Crystal record: Mg6SeTe5 (R3)

Mg6SeTe5 was built from Zn6SeTe5 (R3; itself made from ZnTe by substitution) by replacing Zn by Mg.

Method
The geometry is from r2SCAN (our DFT code, 500 eV cutoff) under symmetry constraints. Single-point runs followed with the hybrid DD-PBE0 (our DFT code). Values from PBEsol (our DFT code) and the machine-learned potential MACE-MPA-0+D3(BJ) follow a separate relaxation.

Computing times, on virtual CPUs of a shared Intel Xeon server
Method | k-points | One run
r2SCAN (our DFT code) | 4×4×4 | 3.3 min on 1 CPU
PBEsol (our DFT code) | 4×4×4 | 92 s on 1 CPU
r2SCAN+D3(BJ) (our DFT code) | 4×4×4 | 1.7 min on 1 CPU
DD-PBE0 (our DFT code) | 3×3×3 | 2.9 min on 2 CPUs
HSE06 (VASP) | 2×2×2 | not given
MACE-MPA-0+D3(BJ) | n/a | under 1 s on 1 CPU
One run is the wall time to compute the 12-atom cell from scratch, at fixed geometry with those k-points, plus any analysis of its bands, orbitals and charges, which differs between methods. One run of DD-PBE0 (our DFT code) leaves out the run for its permittivity. Semilocal runs correct the energies, forces and stresses of HSE06 (VASP) for a coarse k-mesh, and a single run's time leaves them out.

Spin-orbit coupling is left out of the properties listed below, though the crystal holds Te. DD-PBE0 is a dielectric-dependent global hybrid on PBE, whose share of exact exchange is 1/ε∞. By the cell's electronic permittivity in r2SCAN, 1/ε∞ is 20.5%.

Structure
The crystal is trigonal, R3 (No. 146, hexagonal axes), with a = 7.821 Å, c = 22.039 Å. Its sites are Mg 3a (0, 0, 0.9937), 9b (0.3497, 0.3296, 0.1691), 3a (0, 0, 0.6641), 3a (0, 0, 0.3364); Se 3a (0, 0, 0.8750); Te 9b (0.3322, 0.3277, 0.0419), 3a (0, 0, 0.5381), 3a (0, 0, 0.2096).

Properties
Property | r2SCAN | PBEsol | MACE-MPA-0+D3(BJ) | DD-PBE0
Band gap (eV) | 2.96 | 2.23 | n/a | 3.51
Formation energy (eV/atom) | −1.121 | −0.886 | −0.882 | n/a
Volume per atom (Å³) | 32.43 | 32.04 | 31.72 | n/a
Mean static permittivity | 7.3 | 8.0 | n/a | n/a
Bulk modulus (GPa) | n/a | 38 | 42 | n/a
Harmonic-mean electron mass (m_e) | 0.210 | 0.178 | n/a | n/a
Harmonic-mean hole mass (m_e) | 0.54 | 0.47 | n/a | n/a
Long-wavelength refractive index | 2.21 | 2.35 | n/a | n/a
Shear modulus (GPa) | n/a | 12 | 12 | n/a

In r2SCAN the gap is direct; the valence edge is mainly Te p; the conduction edge is mainly Mg s and Te s.

Stability
At 0 K, r2SCAN finds no imaginary vibration at the zone centre.